Trigonal KNaI2 from first principles

The starting structure is that of KF (Fm-3m), with half of the K replaced by Na and F replaced by I in one ordered arrangement.

How was it computed?
The geometry is from PBEsol (GPAW, 500 eV cutoff) under symmetry constraints. Single-point runs followed with the hybrid HSE06 (VASP). Values from the machine-learned potential PET-OMat-S follow a separate relaxation.

Computing times, on virtual CPUs of a shared server
Method | k-points | One run
PBEsol (GPAW) | 7×7×7 | 5.1 min on 2 CPUs
HSE06 (VASP) | 4×4×4 | not given
PET-OMat-S | n/a | under 1 s on 1 CPU
One run is the wall time to compute the 4-atom cell from scratch, at fixed geometry with those k-points, plus any analysis of its bands, orbitals and charges, which differs between methods.

Spin-orbit coupling is left out of the properties listed below, though the crystal holds I. The formation energy's elemental references include the I2 molecule.

Where are the atoms?
The crystal is trigonal (R-3m). Its primitive cell in fractional coordinates:
a, b, c = 4.714, 4.714, 8.26 Å; α, β, γ = 106.58°, 106.58°, 60°
Na 0 0 0
K 0.5 0.5 0.5
I 0.2581 0.2581 0.7743
I 0.7419 0.7419 0.2257

K has 6 I at 3.46 Å; Na has 6 I at 3.24 Å.

What is known of its stability?
At 0 K, PBEsol finds no imaginary vibration at the zone centre.

What does the calculation predict?
Property | PBEsol | HSE06 | PET-OMat-S
Band gap (eV) | 3.71 | 4.87 | n/a
Formation energy (eV/atom) | −1.531 | n/a | −1.478
Volume per atom (Å³) | 37.52 | n/a | 40.28
Bulk modulus (GPa) | 15 | n/a | 13
Harmonic-mean electron mass (m_e) | 0.292 | n/a | n/a
Harmonic-mean hole mass (m_e) | 0.89 | n/a | n/a
Shear modulus (GPa) | 7 | n/a | 7
Debye temperature from elasticity (K) | 144 | n/a | 138
Highest TO phonon at Γ (cm⁻¹) | 151 | n/a | 141

In PBEsol the gap is direct; the valence edge is mainly I p; the conduction edge is mainly I s and Na s.